Computed properties of LuTiGa (P4/nmm)

LuTiGa was built from LuTiGe (P4/nmm) by replacing Ge by Ga.

How was it computed?
We optimised the atoms and lattice with plane-wave r2SCAN, keeping the symmetry. For comparison we relaxed it with the hybrid HSE06.

Computing times, on virtual CPUs of a shared AMD EPYC server
Method | k-points | One run
r2SCAN | 9×9×5 | 44 s on 1 CPU
r2SCAN+SOC | 9×9×5 | 74 s on 1 CPU
HSE06 | 7×7×4 | 41 s on 4 CPUs
One run is the wall time to compute the 6-atom cell from scratch, at fixed geometry with those k-points, plus any analysis of its bands, orbitals and charges, which differs between methods.

The plasma energy is the unscreened one, from the bands' slopes on the Fermi surface, which was sampled on a fine grid of its own, and not on the k-mesh. It is not the plasmon's energy, which is shifted by transitions between bands. Among metals that have been measured, Drude fits to optical data mostly come within 10% of such values for simple and noble metals. They are up to about 40% lower for transition metals and their compounds, and lower still for strongly correlated ones. The mean over directions is a root mean square. The resistivity is only the part that phonons cause in a perfect, ordered crystal, by the Boltzmann equation with harmonic phonons and no thermal expansion. In tests, half of 74 compounds measured 1.1 to 2 times r2SCAN's value, or 1.2 to 2.1 times PBEsol's, in part from their defects. A quarter measured more, carbides often several times as much, and a few about a third less than was computed. With a mean free path under about 3 nm a real metal's resistivity begins to saturate. That is left out, and may be why PBEsol puts titanium's and vanadium's about 25% high. Vanadium's is 60% high in r2SCAN, which makes its coupling too strong. The mean over directions is the inverse of the mean conductivity, and is near a polycrystal's value. HSE06 tends to make a metal's bands too wide and its moments too large, so a GGA is often nearer to measurement.

Where are the atoms?
The crystal is tetragonal (P4/nmm). Its primitive cell in POSCAR format:
LuTiGa
1.0
4.0352 0 0
0 4.0352 0
0 0 7.5169
Ti Ga Lu
2 2 2
Direct
0 0 0
0.5 0.5 0
0.5 0 0.7505
0 0.5 0.2495
0.5 0 0.3429
0 0.5 0.6571

What does the calculation predict?
Formation energy (eV/atom): r2SCAN gives −0.482, HSE06 gives −0.456
Volume per atom (Å³): r2SCAN gives 20.40, HSE06 gives 20.76
Resistivity from phonons at 300 K (mean over directions), in μΩ cm: r2SCAN gives 75.5
Drude plasma energy (mean over directions), in eV: r2SCAN gives 2.85

It has no band gap in r2SCAN. It has none in HSE06 either.

What is known of its stability?
At 0 K, r2SCAN finds no imaginary vibration in a supercell of 108 atoms.